Pb3CdTe4 (I4/mmm)

This crystal was modelled from Pb3CdTe4 (P4/mmm; itself made from PbTe by substitution) by rearranging the Cd and Pb atoms into a pattern of space group I4/mmm.

VASP relaxed the cell in r2SCAN, with PBE PAW potentials (Cd, Te, Pb_d), a 450 eV cutoff, Gaussian smearing of 0.1 eV. A copy was also relaxed with PBEsol (VASP) and the machine-learned potential PET-OMat-S.

Computing times, on virtual CPUs of a shared Intel Xeon server
Method | k-points | One run
r2SCAN (VASP) | 5×5×5 | 3 min on 12 CPUs
PBEsol (VASP) | 5×5×5 | 3.2 min on 4 CPUs
PET-OMat-S | n/a | under 1 s on 1 CPU
One run is the wall time to compute the 16-atom cell from scratch, at fixed geometry with those k-points, plus any analysis of its bands, orbitals and charges, which differs between methods.

A machine-learned potential finds that this structure, once disturbed, distorts and gains at least 11 meV per atom. The density of states is a broadened average over interpolated bands, and can be 20% or more from the value at the Fermi level itself.

Method | Formation energy (eV/atom) | Volume per atom (Å³) | Density of states within 0.4 eV of E_F (states/eV per atom)
r2SCAN | −0.463 | 33.24 | 0.20
PBEsol | −0.325 | 31.88 | 0.26
PET-OMat-S | −0.365 | 33.90 | n/a

It has no band gap in r2SCAN, and the states at the Fermi level are mainly Te p and Pb s.

At 0 K, PET-OMat-S finds it unstable, with imaginary vibration at the zone centre (down to 40i cm⁻¹). In r2SCAN another ordering, of space group Imma, lies 6 meV/atom lower.

The crystal is tetragonal (I4/mmm). Its primitive cell in extended XYZ format, in Å:
16
Lattice="-4.5609 4.5609 0 -4.5609 -4.5609 0 4.5609 0 12.7841" pbc="T T T"
Cd -2.28 -2.28 6.322
Cd -2.28 -2.28 0.07
Pb -2.28 2.28 6.431
Pb 0 0 3.196
Pb -4.561 0 3.196
Pb 0 0 9.588
Pb -4.561 0 9.588
Pb -2.28 -2.28 12.745
Te 0 0 0.011
Te -4.561 0 0.011
Te -2.28 -2.28 3.196
Te -2.28 2.28 3.196
Te 0 0 6.381
Te -4.561 0 6.381
Te -2.28 -2.28 9.341
Te -2.28 2.28 9.836